Relaxed structures: Y2ScZn

Films of Y2ScZn with (110) faces were cut to different thicknesses. Each has the bulk's composition, and bare surfaces. Indices refer to the conventional cell of the ordered crystal (P4mm). The in-plane lattice was held at the bulk's, and all atoms relaxed.

The (110) surface of Y2ScZn (P4mm), 4.8 Å film, relaxed in r2SCAN:
8
Lattice="8.6469 0 0 0 4.9058 0 0 0 15.4232" pbc="T T F"
Zn 6.771 0 6.498
Y 2.702 0 6.556
Y 8.612 2.453 6.583
Sc 5.133 2.453 6.756
Sc 5.133 0 8.667
Y 8.612 0 8.84
Y 2.702 2.453 8.867
Zn 6.771 2.453 8.926

The (110) surface of Y2ScZn (P4mm), 4.8 Å film, relaxed in PBEsol:
8
Lattice="8.3781 0 0 0 4.8421 0 0 0 15.4232" pbc="T T F"
Zn 6.565 0 6.523
Y 2.6 0 6.561
Y 8.372 2.421 6.587
Sc 4.959 2.421 6.745
Sc 4.959 0 8.678
Y 8.372 0 8.836
Y 2.6 2.421 8.863
Zn 6.565 2.421 8.901

The (110) surface of Y2ScZn (P4mm), 7.3 Å film, relaxed in r2SCAN:
12
Lattice="8.6469 0 0 0 4.9058 0 0 0 17.8465" pbc="T T F"
Y 8.531 2.453 6.414
Y 2.752 0 6.572
Zn 6.687 0 6.562
Sc 5.214 2.453 6.743
Y 0.048 0 8.923
Sc 5.064 0 8.923
Y 2.639 2.453 8.923
Zn 6.889 2.453 8.923
Sc 5.214 2.453 11.104
Y 2.752 0 11.274
Zn 6.687 0 11.285
Y 8.531 2.453 11.432

The (110) surface of Y2ScZn (P4mm), 7.3 Å film, relaxed in PBEsol:
12
Lattice="8.3781 0 0 0 4.8421 0 0 0 17.8465" pbc="T T F"
Y 8.303 2.421 6.471
Y 2.641 0 6.591
Zn 6.491 0 6.602
Sc 5.022 2.421 6.732
Y 0.111 0 8.923
Sc 4.876 0 8.923
Y 2.555 2.421 8.923
Zn 6.654 2.421 8.923
Sc 5.022 2.421 11.114
Zn 6.491 0 11.245
Y 2.641 0 11.255
Y 8.303 2.421 11.375

The (110) surface of Y2ScZn (P4mm), 9.7 Å film, relaxed in r2SCAN:
16
Lattice="8.6469 0 0 0 4.9058 0 0 0 20.2697" pbc="T T F"
Y 8.523 2.453 6.39
Y 2.827 0 6.483
Zn 6.609 0 6.53
Sc 5.225 2.453 6.793
Y 0.008 0 8.785
Y 2.623 2.453 8.808
Sc 5.116 0 8.939
Zn 6.857 2.453 9.006
Zn 6.857 0 11.264
Sc 5.116 2.453 11.331
Y 2.623 0 11.462
Y 0.008 2.453 11.485
Sc 5.225 0 13.476
Zn 6.609 2.453 13.74
Y 2.827 2.453 13.787
Y 8.523 0 13.88

The (110) surface of Y2ScZn (P4mm), 9.7 Å film, relaxed in PBEsol:
16
Lattice="8.3781 0 0 0 4.8421 0 0 0 20.2697" pbc="T T F"
Y 2.707 0 6.532
Y 8.289 2.421 6.463
Zn 6.424 0 6.587
Sc 5.027 2.421 6.818
Y 0.071 0 8.834
Y 2.543 2.421 8.831
Sc 4.917 0 8.958
Zn 6.636 2.421 9.015
Zn 6.636 0 11.254
Sc 4.917 2.421 11.312
Y 2.543 0 11.439
Y 0.071 2.421 11.436
Sc 5.027 0 13.451
Y 2.707 2.421 13.738
Zn 6.424 2.421 13.682
Y 8.289 0 13.807

The (110) surface of Y2ScZn (P4mm), 12.1 Å film, relaxed in r2SCAN:
20
Lattice="8.6469 0 0 0 4.9058 0 0 0 22.6929" pbc="T T F"
Y 8.517 2.453 6.409
Y 2.793 0 6.51
Zn 6.634 0 6.494
Sc 5.218 2.453 6.7
Y 8.637 0 8.838
Y 2.673 2.453 8.789
Sc 5.156 0 8.908
Zn 6.779 2.453 8.974
Y 2.69 0 11.346
Zn 6.726 0 11.346
Y 0.001 2.453 11.346
Sc 5.21 2.453 11.346
Zn 6.779 2.453 13.719
Sc 5.156 0 13.785
Y 8.637 0 13.855
Y 2.673 2.453 13.904
Sc 5.218 2.453 15.993
Y 2.793 0 16.183
Zn 6.634 0 16.198
Y 8.517 2.453 16.284

The (110) surface of Y2ScZn (P4mm), 12.1 Å film, relaxed in PBEsol:
20
Lattice="8.3781 0 0 0 4.8421 0 0 0 22.6929" pbc="T T F"
Y 8.287 2.421 6.483
Y 2.682 0 6.562
Zn 6.446 0 6.576
Sc 5.025 2.421 6.752
Y 2.582 2.421 8.834
Y 0.056 0 8.875
Sc 4.945 0 8.951
Zn 6.575 2.421 8.999
Y 2.585 0 11.346
Zn 6.53 0 11.346
Y 0.04 2.421 11.346
Sc 4.993 2.421 11.346
Sc 4.945 0 13.742
Zn 6.575 2.421 13.694
Y 0.056 0 13.818
Y 2.582 2.421 13.858
Sc 5.025 2.421 15.941
Y 2.682 0 16.131
Zn 6.446 0 16.117
Y 8.287 2.421 16.21
